Ti3MoN2 (Pc)

Ti3MoN2 was derived from Ti3MoN2 (Imm2; itself made from Ti2N by substitution) by rearranging the Ti and Mo atoms into a pattern of space group Pc.

Structure relaxed by PBE in the program Quantum ESPRESSO. Also run on that structure: r2SCAN (VASP). Relaxed separately: the machine-learned potential PET-OMat-S and PBEsol (VASP).

Computing times, on virtual CPUs of a shared server
Method | k-points | One run
PBE (Quantum ESPRESSO) | 6×6×5 | 2.1 min on 8 CPUs
PBEsol (VASP) | 6×6×5 | not given
r2SCAN (VASP) | 6×6×5 | not given
PET-OMat-S | n/a | under 1 s on 1 CPU
One run is the wall time to compute the 12-atom cell from scratch, at fixed geometry with those k-points, plus any analysis of its bands, orbitals and charges, which differs between methods.

The density of states is a broadened average over interpolated bands, and can be 20% or more from the value at the Fermi level itself.

data_Ti3MoN2
_symmetry_space_group_name_H-M 'Pc'
_symmetry_Int_Tables_number 7
_cell_length_a 5.229
_cell_length_b 5.862
_cell_length_c 5.303
_cell_angle_alpha 90
_cell_angle_beta 112.9
_cell_angle_gamma 90
loop_
_atom_site_label
_atom_site_fract_x
_atom_site_fract_y
_atom_site_fract_z
N1 0.0097 0.6222 0.0094
N2 0.4975 0.129 0.4863
Ti1 0.7899 0.6512 0.262
Ti2 0.244 0.0974 0.6989
Ti3 0.2549 0.3971 0.2912
Mo1 0.7233 0.1441 0.2328

At 0 K, PET-OMat-S finds no imaginary vibration in a supercell of 48 atoms.

Formation energy (eV/atom): PBE gives −1.092, PET-OMat-S gives −1.112, PBEsol gives −1.237
Volume per atom (Å³): PBE gives 12.48, PET-OMat-S gives 12.51, PBEsol gives 12.12
Bulk modulus (GPa): PET-OMat-S gives 185
Density of states within 0.4 eV of E_F (states/eV per atom): PBE gives 0.59, r2SCAN gives 0.54, PBEsol gives 0.57

It has no band gap in PBE, and the states at the Fermi level are mainly Ti d and Mo d.